Relaxed structures: La8PtGe5

In La8PtGe5, one Ge atom in 10 (site 2 of 2) was replaced by Al, In or Sb. All runs used one cell of 28 atoms, in which the atoms and the lattice relaxed.

La8PtGe5 (I-4), relaxed in r2SCAN+D3(BJ)-ATM:
{"group": "I-4", "cell": {"a": 9.216, "c": 9.492}, "sites": [["Ge", "2d", 0, 0.5, 0.75], ["Ge", "8g", 0.1209, 0.2518, 0.3748], ["La", "8g", 0.0663, 0.307, 0.0571], ["La", "8g", 0.0686, 0.1831, 0.6848], ["Pt", "2a", 0, 0, 0]]}

Al substituting for Ge (site 2 of 2) in La8PtGe5 (I-4), 1 in 10, relaxed in r2SCAN:
28
Lattice="-0.0026 -9.284 0.0108 -9.2983 -0.0025 -0.0003 -0.0003 0.0109 -9.5156" pbc="T T T"
Pt -9.289 0.004 -9.47
La -0.618 -6.385 -9.07
La -8.68 -2.853 -8.943
Ge -7.001 -5.751 -8.311
Ge -2.314 -3.518 -8.344
La -4.033 -6.331 -7.754
La -5.278 -2.932 -7.761
Ge -4.641 -0.001 -7.132
La -7.575 -8.661 -6.526
La -1.705 -0.697 -6.514
Al -1.138 -6.945 -5.969
Ge -8.168 -2.327 -5.931
La -7.488 -5.231 -5.268
La -1.785 -3.937 -5.303
Pt -4.639 -4.637 -4.739
La -4.062 -7.515 -4.201
La -5.262 -1.812 -4.212
Ge -6.979 -8.166 -3.551
Ge -2.339 -1.128 -3.536
La -0.65 -7.576 -2.975
La -8.669 -1.68 -2.978
Ge -9.291 -4.635 -2.381
La -2.95 -4.025 -1.786
La -6.358 -5.268 -1.748
Ge -3.55 -6.981 -1.187
Ge -5.769 -2.311 -1.187
La -6.442 -8.679 -0.545
La -2.836 -0.593 -0.52

Al substituting for Ge (site 2 of 2) in La8PtGe5 (I-4), 1 in 10, relaxed in PBEsol:
28
Lattice="-0.0015 -9.1369 0.0124 -9.1475 -0.0015 -0.0061 -0.0062 0.0126 -9.2999" pbc="T T T"
Pt -9.146 0.007 -9.262
La -0.646 -6.253 -8.896
La -8.513 -2.837 -8.761
Ge -6.895 -5.669 -8.113
Ge -2.285 -3.461 -8.15
La -3.958 -6.184 -7.543
La -5.219 -2.916 -7.547
Ge -4.566 -9.127 -6.961
La -7.48 -8.505 -6.432
La -1.643 -0.698 -6.421
Al -1.121 -6.816 -5.837
Ge -8.036 -2.293 -5.793
La -7.376 -5.172 -5.109
La -1.727 -3.825 -5.146
Pt -4.549 -4.572 -4.655
La -3.987 -7.434 -4.136
La -5.206 -1.758 -4.15
Ge -6.88 -8.045 -3.478
Ge -2.302 -1.093 -3.466
La -0.669 -7.486 -2.857
La -8.511 -1.62 -2.862
Ge -9.141 -4.564 -2.343
La -2.932 -3.941 -1.783
La -6.227 -5.214 -1.744
Ge -3.498 -6.872 -1.166
Ge -5.672 -2.281 -1.163
La -6.318 -8.512 -0.503
La -2.819 -0.616 -0.488

Al substituting for Ge (site 2 of 2) in La8PtGe5 (I-4), 1 in 10, relaxed in r2SCAN+D3(BJ)-ATM:
28
Lattice="-0.0023 -9.2412 0.0146 -9.2553 -0.0023 -0.0024 -0.0025 0.0148 -9.458" pbc="T T T"
Pt -9.248 0.008 -9.414
La -0.628 -6.341 -9.021
La -8.631 -2.847 -8.895
Ge -6.973 -5.724 -8.26
Ge -2.305 -3.498 -8.293
La -4.012 -6.29 -7.696
La -5.261 -2.922 -7.705
Ge -4.622 0.003 -7.089
La -7.549 -8.612 -6.492
La -1.691 -0.697 -6.483
Al -1.138 -6.908 -5.933
Ge -8.13 -2.315 -5.893
La -1.765 -3.906 -5.263
La -7.461 -5.214 -5.229
Pt -4.616 -4.616 -4.714
La -4.036 -7.494 -4.18
La -5.249 -1.794 -4.194
Ge -6.949 -8.125 -3.527
Ge -2.331 -1.121 -3.515
La -0.657 -7.544 -2.95
La -8.624 -1.661 -2.947
Ge -9.248 -4.611 -2.37
La -2.943 -3.999 -1.783
La -6.323 -5.251 -1.746
Ge -3.535 -6.949 -1.178
Ge -5.742 -2.3 -1.18
La -6.404 -8.63 -0.53
La -2.829 -0.597 -0.509

Al substituting for Ge (site 2 of 2) in La8PtGe5 (I-4), 1 in 10, relaxed in HSE06:
28
Lattice="-0.0015 -9.2828 0.0163 -9.2996 -0.0015 -0.0039 -0.004 0.0165 -9.5526" pbc="T T T"
Pt -9.288 0.011 -9.537
La -0.616 -6.414 -9.111
La -8.7 -2.846 -8.966
Ge -2.31 -3.518 -8.371
Ge -7.024 -5.761 -8.333
La -4.055 -6.331 -7.79
La -5.26 -2.906 -7.816
Ge -4.632 0.005 -7.16
La -7.549 -8.666 -6.534
La -1.714 -0.686 -6.512
Al -1.132 -6.932 -6.01
Ge -8.179 -2.319 -5.961
La -7.457 -5.198 -5.296
La -1.831 -3.962 -5.314
Pt -4.645 -4.632 -4.731
La -4.068 -7.478 -4.2
La -5.253 -1.833 -4.219
Ge -6.966 -8.151 -3.573
Ge -2.35 -1.115 -3.551
La -0.629 -7.568 -3.026
La -8.689 -1.696 -3.009
Ge -0.005 -4.631 -2.394
La -2.943 -4.034 -1.754
La -6.379 -5.257 -1.725
Ge -3.55 -6.987 -1.178
Ge -5.795 -2.302 -1.194
La -6.435 -8.679 -0.568
La -2.821 -0.574 -0.523

In substituting for Ge (site 2 of 2) in La8PtGe5 (I-4), 1 in 10, relaxed in r2SCAN:
28
Lattice="-0.0045 -9.3023 0.0191 -9.3192 -0.0045 0.0028 0.0028 0.0194 -9.5402" pbc="T T T"
Pt -9.301 0.013 -9.5
La -0.607 -6.375 -9.117
La -8.7 -2.848 -8.957
Ge -2.317 -3.512 -8.366
Ge -7.018 -5.747 -8.328
La -4.062 -6.336 -7.775
La -5.286 -2.927 -7.79
Ge -4.652 0.001 -7.155
La -7.574 -8.686 -6.529
La -1.723 -0.734 -6.533
In -1.146 -6.949 -5.981
Ge -8.188 -2.326 -5.938
La -7.474 -5.22 -5.278
La -1.805 -3.899 -5.309
Pt -4.641 -4.644 -4.744
La -4.093 -7.536 -4.189
La -5.273 -1.824 -4.22
Ge -6.999 -8.188 -3.545
Ge -2.346 -1.128 -3.542
La -8.691 -1.686 -2.981
La -0.636 -7.596 -2.93
Ge -9.311 -4.646 -2.378
La -2.957 -4.037 -1.784
La -6.374 -5.277 -1.744
Ge -3.557 -6.995 -1.18
Ge -5.781 -2.319 -1.192
La -6.46 -8.705 -0.537
La -2.835 -0.59 -0.521

In substituting for Ge (site 2 of 2) in La8PtGe5 (I-4), 1 in 10, relaxed in PBEsol:
28
Lattice="-0.0041 -9.153 0.0175 -9.1695 -0.004 -0.0019 -0.002 0.0179 -9.3237" pbc="T T T"
Pt -9.162 0.01 -9.283
La -0.638 -6.253 -8.951
La -8.538 -2.837 -8.774
Ge -2.292 -3.463 -8.174
Ge -6.916 -5.67 -8.124
La -3.987 -6.187 -7.566
La -5.229 -2.913 -7.574
Ge -4.571 0.01 -6.997
La -7.474 -8.527 -6.446
La -1.662 -0.739 -6.437
In -1.123 -6.817 -5.848
Ge -8.05 -2.295 -5.803
La -1.736 -3.785 -5.154
La -7.353 -5.163 -5.105
Pt -4.542 -4.578 -4.661
La -5.216 -1.764 -4.158
La -4.022 -7.454 -4.13
Ge -6.903 -8.065 -3.479
Ge -2.309 -1.087 -3.47
La -8.533 -1.626 -2.865
La -0.658 -7.507 -2.81
Ge -9.162 -4.572 -2.347
La -2.942 -3.954 -1.786
La -6.248 -5.225 -1.731
Ge -3.512 -6.886 -1.162
Ge -5.687 -2.29 -1.169
La -6.336 -8.536 -0.504
La -2.825 -0.616 -0.488

In substituting for Ge (site 2 of 2) in La8PtGe5 (I-4), 1 in 10, relaxed in r2SCAN+D3(BJ)-ATM:
28
Lattice="-0.0038 -9.26 0.0209 -9.2755 -0.0038 0.0011 0.0011 0.0212 -9.4818" pbc="T T T"
Pt -9.261 0.017 -9.436
La -0.616 -6.333 -9.07
La -8.65 -2.843 -8.909
Ge -6.989 -5.722 -8.276
Ge -2.308 -3.495 -8.316
La -4.04 -6.295 -7.719
La -5.269 -2.919 -7.732
Ge -4.631 0.004 -7.113
La -7.544 -8.638 -6.497
La -1.708 -0.734 -6.503
In -1.142 -6.912 -5.946
Ge -8.147 -2.315 -5.901
La -1.783 -3.868 -5.27
La -7.444 -5.203 -5.235
Pt -4.615 -4.624 -4.718
La -4.067 -7.515 -4.17
La -5.257 -1.805 -4.2
Ge -6.969 -8.148 -3.523
Ge -2.336 -1.121 -3.521
La -8.644 -1.668 -2.951
La -0.643 -7.566 -2.905
Ge -9.266 -4.623 -2.37
La -2.95 -4.013 -1.785
La -6.339 -5.261 -1.74
Ge -3.544 -6.966 -1.173
Ge -5.753 -2.308 -1.185
La -6.422 -8.657 -0.523
La -2.829 -0.596 -0.51

In substituting for Ge (site 2 of 2) in La8PtGe5 (I-4), 1 in 10, relaxed in HSE06:
28
Lattice="-0.0024 -9.304 0.0276 -9.3174 -0.0024 0.0005 0.0005 0.028 -9.5748" pbc="T T T"
Pt -9.296 0.026 -9.564
La -0.603 -6.4 -9.157
La -8.715 -2.84 -8.975
Ge -2.312 -3.511 -8.39
Ge -7.032 -5.75 -8.346
La -4.077 -6.335 -7.801
La -5.267 -2.9 -7.841
Ge -4.641 0.009 -7.178
La -7.547 -8.691 -6.533
La -1.73 -0.722 -6.525
In -1.136 -6.938 -6.025
Ge -8.197 -2.317 -5.964
La -7.443 -5.188 -5.3
La -1.84 -3.923 -5.318
Pt -4.639 -4.64 -4.743
La -4.094 -7.504 -4.18
La -5.262 -1.84 -4.226
Ge -6.984 -8.175 -3.563
Ge -2.356 -1.117 -3.55
La -0.619 -7.588 -2.981
La -8.705 -1.699 -3.004
Ge -0.003 -4.64 -2.396
La -2.949 -4.045 -1.752
La -6.392 -5.267 -1.718
Ge -3.558 -7.001 -1.166
Ge -5.806 -2.309 -1.198
La -6.448 -8.703 -0.556
La -2.818 -0.569 -0.518

Sb substituting for Ge (site 2 of 2) in La8PtGe5 (I-4), 1 in 10, relaxed in r2SCAN:
28
Lattice="0.0152 -9.3011 -0.0052 -9.2804 0.0152 0.0044 0.0044 -0.0052 -9.5756" pbc="T T T"
Pt 0.009 -9.292 -9.572
La -0.562 -6.448 -9.118
La -8.668 -2.817 -9.017
Ge -6.963 -5.759 -8.381
Ge -2.299 -3.53 -8.372
La -4.022 -6.355 -7.82
La -5.266 -2.935 -7.81
Ge -4.614 -0.001 -7.186
La -7.503 -8.679 -6.56
La -1.709 -0.732 -6.598
Sb -1.105 -6.953 -6.001
Ge -8.154 -2.324 -5.982
La -7.401 -5.217 -5.335
La -1.846 -3.953 -5.284
Pt -4.613 -4.641 -4.811
La -4.063 -7.531 -4.204
La -5.232 -1.765 -4.231
Ge -6.957 -8.161 -3.584
Ge -2.318 -1.114 -3.594
La -8.633 -1.712 -3.017
La -0.618 -7.633 -2.932
Ge 0 -4.67 -2.395
La -6.337 -5.268 -1.772
La -2.938 -4.022 -1.758
Ge -3.507 -6.991 -1.201
Ge -5.764 -2.298 -1.209
La -6.416 -8.686 -0.56
La -2.874 -0.607 -0.558

Sb substituting for Ge (site 2 of 2) in La8PtGe5 (I-4), 1 in 10, relaxed in PBEsol:
28
Lattice="0.0137 -9.1479 -0.0052 -9.1364 0.0137 0.0069 0.007 -0.0053 -9.3712" pbc="T T T"
Pt 0.012 -9.147 -9.367
La -0.591 -6.309 -8.948
La -8.498 -2.808 -8.851
Ge -6.86 -5.67 -8.197
Ge -2.258 -3.482 -8.196
La -3.94 -6.219 -7.618
La -5.203 -2.92 -7.612
Ge -4.538 -0.002 -7.034
La -7.416 -8.511 -6.453
La -1.653 -0.738 -6.484
Sb -1.086 -6.841 -5.87
Ge -8.02 -2.287 -5.853
La -7.315 -5.164 -5.186
La -1.771 -3.861 -5.154
Pt -4.536 -4.566 -4.694
La -5.179 -1.713 -4.172
La -3.973 -7.43 -4.139
Ge -6.854 -8.023 -3.507
Ge -2.283 -1.091 -3.515
La -8.474 -1.646 -2.918
La -0.633 -7.534 -2.837
Ge 0.001 -4.587 -2.356
La -6.21 -5.209 -1.759
La -2.925 -3.931 -1.758
Ge -3.461 -6.873 -1.17
Ge -5.673 -2.265 -1.182
La -6.292 -8.516 -0.518
La -2.852 -0.627 -0.518

Sb substituting for Ge (site 2 of 2) in La8PtGe5 (I-4), 1 in 10, relaxed in r2SCAN+D3(BJ)-ATM:
28
Lattice="0.0159 -9.2584 -0.0061 -9.2357 0.0159 0.004 0.004 -0.0062 -9.5206" pbc="T T T"
Pt 0.009 -9.253 -9.516
La -0.572 -6.408 -9.072
La -8.617 -2.816 -8.973
Ge -6.932 -5.734 -8.334
Ge -2.287 -3.517 -8.327
La -3.998 -6.319 -7.767
La -5.247 -2.926 -7.76
Ge -4.591 -0.001 -7.146
La -1.694 -0.734 -6.569
La -7.473 -8.633 -6.53
Sb -1.1 -6.921 -5.965
Ge -8.112 -2.314 -5.948
La -7.372 -5.202 -5.297
La -1.825 -3.926 -5.251
Pt -4.588 -4.622 -4.78
La -4.036 -7.509 -4.186
La -5.214 -1.75 -4.217
Ge -6.924 -8.124 -3.563
Ge -2.307 -1.107 -3.573
La -8.584 -1.695 -2.993
La -0.621 -7.602 -2.906
Ge 0.001 -4.646 -2.385
La -6.298 -5.25 -1.771
La -2.931 -3.996 -1.759
Ge -3.49 -6.959 -1.194
Ge -5.737 -2.287 -1.204
La -6.377 -8.637 -0.548
La -2.868 -0.614 -0.55

Sb substituting for Ge (site 2 of 2) in La8PtGe5 (I-4), 1 in 10, relaxed in HSE06:
28
Lattice="0.0113 -9.3045 -0.0067 -9.2829 0.0113 0.0039 0.004 -0.0068 -9.5921" pbc="T T T"
La -0.554 -6.45 -9.113
La -8.684 -2.815 -9.026
Ge -6.972 -5.768 -8.39
Ge -2.294 -3.525 -8.377
La -4.036 -6.375 -7.852
La -5.257 -2.928 -7.837
Ge -4.617 -0.003 -7.201
La -7.503 -8.7 -6.558
La -1.726 -0.714 -6.595
Sb -1.117 -6.953 -6.015
Ge -8.154 -2.335 -5.998
La -7.408 -5.219 -5.357
La -1.85 -3.971 -5.303
Pt -4.618 -4.649 -4.822
La -4.075 -7.514 -4.206
La -5.222 -1.8 -4.229
Ge -6.954 -8.167 -3.595
Ge -2.327 -1.12 -3.602
La -0.602 -7.623 -2.956
La -8.652 -1.73 -3.04
Ge -0.001 -4.673 -2.401
La -6.353 -5.258 -1.757
La -2.923 -4.037 -1.737
Ge -3.505 -7 -1.206
Ge -5.771 -2.296 -1.21
La -6.445 -8.702 -0.572
La -2.847 -0.598 -0.573
Pt -0.001 -9.283 -0.008
